Relaxed structures: SrSn2Te3

One point defect at a time was put into SrSn2Te3: Sn vacancy (6-fold site); Te-on-Sn antisite (6-fold site); Ar interstitial. The perfect cell has 24 atoms. Its lattice was held, and the atoms relaxed.

A neutral Sn vacancy (6-fold site) in SrSn2Te3 (Pmc21), 24-atom cell, relaxed in r2SCAN:
23
Lattice="-8.7079 0 0 4.3539 0 7.9786 0 11.8914 0" pbc="T T T"
Sr -4.302 1.543 0.049
Sr -0.052 1.543 0.049
Sn -6.531 6.044 0.261
Sn -4.44 9.693 0.407
Sn 0.086 9.693 0.407
Te -4.357 4.444 2.231
Te 0.004 4.444 2.231
Te -6.531 8.361 2.293
Te -2.177 8.333 2.354
Te -6.531 0.725 2.545
Te -2.177 0.627 2.618
Sn -2.177 5.702 3.771
Sr -4.373 10.316 4.064
Sr 0.019 10.316 4.064
Sn -4.4 2.368 4.216
Sn 0.046 2.368 4.216
Te -2.177 3.523 6.287
Te 2.177 3.533 6.259
Te -4.304 7.445 6.544
Te -0.05 7.445 6.544
Te 2.177 11.205 6.492
Te -2.177 11.148 6.573
Sn 2.177 6.024 7.912

A neutral Sn vacancy (6-fold site) in SrSn2Te3 (Pmc21), 24-atom cell, relaxed in PBEsol:
23
Lattice="-8.5716 0 0 4.2858 0 7.7916 0 11.6656 0" pbc="T T T"
Sr -4.226 1.531 0.047
Sr -0.06 1.531 0.047
Sn -2.143 5.897 0.026
Sn -6.429 5.915 0.288
Sn -4.378 9.561 0.406
Sn 0.092 9.561 0.406
Te -4.265 4.377 2.149
Te -0.02 4.377 2.149
Te -6.429 8.174 2.271
Te -2.143 8.195 2.257
Te -6.429 0.637 2.446
Te -2.143 0.554 2.51
Sn -2.143 5.636 3.831
Sr -4.303 10.097 3.978
Sr 0.017 10.097 3.978
Sn -4.329 2.256 4.121
Sn 0.043 2.256 4.121
Te -2.143 3.454 6.125
Te 2.143 3.476 6.086
Te 2.143 11.019 6.336
Te -4.232 7.306 6.354
Te -0.054 7.306 6.354
Te -2.143 11.029 6.376

A neutral Te-on-Sn antisite (6-fold site) in SrSn2Te3 (Pmc21), 24-atom cell, spin-polarized, relaxed in r2SCAN:
24
Lattice="-8.7079 0 0 4.3539 0 7.9786 0 11.8914 0" pbc="T T T"
Sn -6.531 6.044 0.08
Sn -4.284 9.749 0.387
Sn -0.07 9.749 0.387
Te -4.265 4.296 2.317
Te -0.089 4.296 2.317
Te -2.177 8.361 2.313
Te -6.531 0.694 2.533
Te -2.177 0.655 2.455
Te -6.531 8.416 2.506
Sn -2.177 5.686 3.916
Te 2.177 6.086 4.047
Sr -4.299 10.39 4.048
Sr -0.055 10.39 4.048
Sn -4.367 2.163 4.27
Sn 0.013 2.163 4.27
Te 2.177 3.519 6.183
Te -2.177 3.564 6.349
Te -4.309 7.507 6.534
Te -0.044 7.507 6.534
Te -2.177 11.207 6.52
Te 2.177 11.113 6.558
Sr 0.005 1.559 7.974
Sr 4.349 1.559 7.974
Sn 2.177 6.025 7.95

A neutral Te-on-Sn antisite (6-fold site) in SrSn2Te3 (Pmc21), 24-atom cell, spin-polarized, relaxed in PBEsol (doubtful):
24
Lattice="-8.5716 0 0 4.2858 0 7.7916 0 11.6656 0" pbc="T T T"
Sn -2.143 5.923 0.07
Sn -6.429 5.921 0.217
Sn -4.285 9.594 0.397
Sn -0.001 9.594 0.397
Te -4.164 4.285 2.165
Te -0.122 4.285 2.165
Te -2.143 8.221 2.235
Te -6.429 0.623 2.427
Te -2.143 0.597 2.385
Te -6.429 8.166 2.432
Sn -2.143 5.663 3.936
Sr -4.265 10.153 3.958
Sr -0.021 10.153 3.958
Sn -4.255 2.111 4.136
Sn -0.03 2.111 4.136
Te 2.143 5.849 4.157
Te 2.143 3.468 6.043
Te -2.143 3.479 6.161
Te -4.219 7.353 6.31
Te -0.067 7.353 6.31
Te -2.143 11.054 6.318
Te 2.143 10.968 6.385
Sr -4.285 1.531 7.79
Sr -0.001 1.531 7.79

A neutral Ar interstitial in SrSn2Te3 (Pmc21), 24-atom cell, relaxed in r2SCAN:
25
Lattice="-8.7079 0 0 4.3539 0 7.9786 0 11.8914 0" pbc="T T T"
Sn -4.441 9.708 0.184
Sn 0.087 9.708 0.184
Sn -6.531 5.781 0.347
Sn -2.177 6.027 0.256
Te -6.531 8.547 1.932
Te -6.531 0.841 2.388
Te -2.177 8.392 2.411
Te -2.177 0.802 2.452
Te -4.279 4.396 2.56
Te -0.075 4.396 2.56
Sr -4.365 10.561 3.803
Sr 0.011 10.561 3.803
Sn 2.177 5.613 4.079
Sn -2.177 5.923 4.166
Sn -4.349 2.137 4.38
Sn -0.005 2.137 4.38
Ar 2.177 8.695 5.151
Te -2.177 3.434 6.325
Te 2.177 3.602 6.251
Te 2.177 11.675 6.307
Te -2.177 11.076 6.368
Te -4.207 7.148 6.698
Te -0.147 7.148 6.698
Sr -4.35 1.539 7.971
Sr -0.004 1.539 7.971

A neutral Ar interstitial in SrSn2Te3 (Pmc21), 24-atom cell, relaxed in PBEsol:
25
Lattice="-8.5716 0 0 4.2858 0 7.7916 0 11.6656 0" pbc="T T T"
Sr -4.3 1.568 0.026
Sr 0.014 1.568 0.026
Sn -4.322 9.598 0.187
Sn 0.036 9.598 0.187
Sn -2.143 5.885 0.268
Sn -6.429 5.663 0.399
Te -6.429 8.367 1.893
Te -6.429 0.736 2.331
Te -2.143 8.26 2.281
Te -2.143 0.721 2.365
Te -4.202 4.281 2.453
Te -0.084 4.281 2.453
Sr -4.285 10.31 3.738
Sr 0 10.31 3.738
Sn 2.143 5.562 3.976
Sn -2.143 5.809 4.116
Sn -4.286 2.024 4.297
Sn 0 2.024 4.297
Ar 2.143 8.554 5.071
Te -2.143 3.389 6.13
Te 2.143 3.506 6.091
Te -2.143 10.98 6.208
Te 2.143 11.484 6.184
Te -4.122 7.016 6.495
Te -0.164 7.016 6.495
